Magnetic moments of LuEuWC2 (Pnma)

The starting structure is that of Lu2ReC2 (Pnma), with the Lu on one of its sites replaced by Eu, and Re replaced by W.

VASP relaxed the atoms and the lattice in PBE+U, with PBE PAW potentials (C, Eu, Lu_3, W_sv), a 520 eV cutoff, Gaussian smearing of 0.1 eV, U = 6 eV on Eu f and 4×5×3 k-points along the computed cell's own vectors. The spins are collinear and spin–orbit coupling is left out, so no moment has an orbital part. An atom's moment is the part within a sphere round it, so the atoms' moments needn't add up to the cell's. In a test, a search of spin orders like the one below ended with antiparallel spins for three in four known antiferromagnets, and with parallel ones for seven in eight ferromagnets.

Computing times, on virtual CPUs of a shared Intel Xeon server
Method | k-points | Work | Runs | Total CPU time
PBE+U (VASP) | 4×5×3 | 1 cell of 20 atoms, relaxed | 7 | 30 h
A total includes any relaxation, mostly from another method's geometry, and further runs for band edges, spin states, other properties or references, whose cells and meshes can differ.

The PBE+U formation energy is against the pure elements, each relaxed by the same method, and has no fitted corrections. In a test on known compounds, such values lay typically 0.05 eV per atom from measured enthalpies, and over 0.18 in one case of ten. It doesn't show whether the crystal is stable against other compounds.

Net spin moment of the 20-atom cell: PBE+U gives 0.00 μB
Formation energy: PBE+U gives −0.028 eV/atom
Volume: PBE+U gives 17.79 Å³ per atom

In PBE+U the state given has antiparallel spins that cancel, and no gap or one of under 0.1 eV. Its spins started with sizes of 7 μB on Eu. The crystal was first relaxed from a start with parallel spins, and two other patterns of signs were then tried at that geometry. The lower lay 5 meV per atom of Eu below the first state, so it was relaxed in its turn and is the one given. The first had parallel spins, with a net moment of 28.77 μB for this cell. So small a difference leaves the true order open. The relaxation kept the symmetry of the atoms and their starting spins. Any distortions of under 0.02 Å were then averaged out.

The crystal is orthorhombic (Pnma). Its 20-atom cell in POSCAR format:
LuEuWC2
1.0
6.6606 0 0
0 5.2604 0
0 0 10.1545
C Eu Lu W
8 4 4 4
Direct
0.5657 0.25 0.2391
0.0657 0.25 0.2609
0.4343 0.75 0.7609
0.9343 0.75 0.7391
0.1653 0.25 0.9602
0.6653 0.25 0.5398
0.8347 0.75 0.0398
0.3347 0.75 0.4602
0.9508 0.25 0.7182
0.4508 0.25 0.7818
0.0492 0.75 0.2818
0.5492 0.75 0.2182
0.3323 0.25 0.4416
0.8323 0.25 0.0584
0.6677 0.75 0.5584
0.1677 0.75 0.9416
0.7877 0.25 0.3669
0.2877 0.25 0.1331
0.2123 0.75 0.6331
0.7123 0.75 0.8669

Spin moments in μB, in the same order of atoms:
PBE+U: 0.02 0.02 −0.02 −0.02 −0.03 −0.03 0.03 0.03 6.66 6.66 −6.66 −6.66 0.00 0.00 0.00 0.00 −0.07 −0.07 0.07 0.07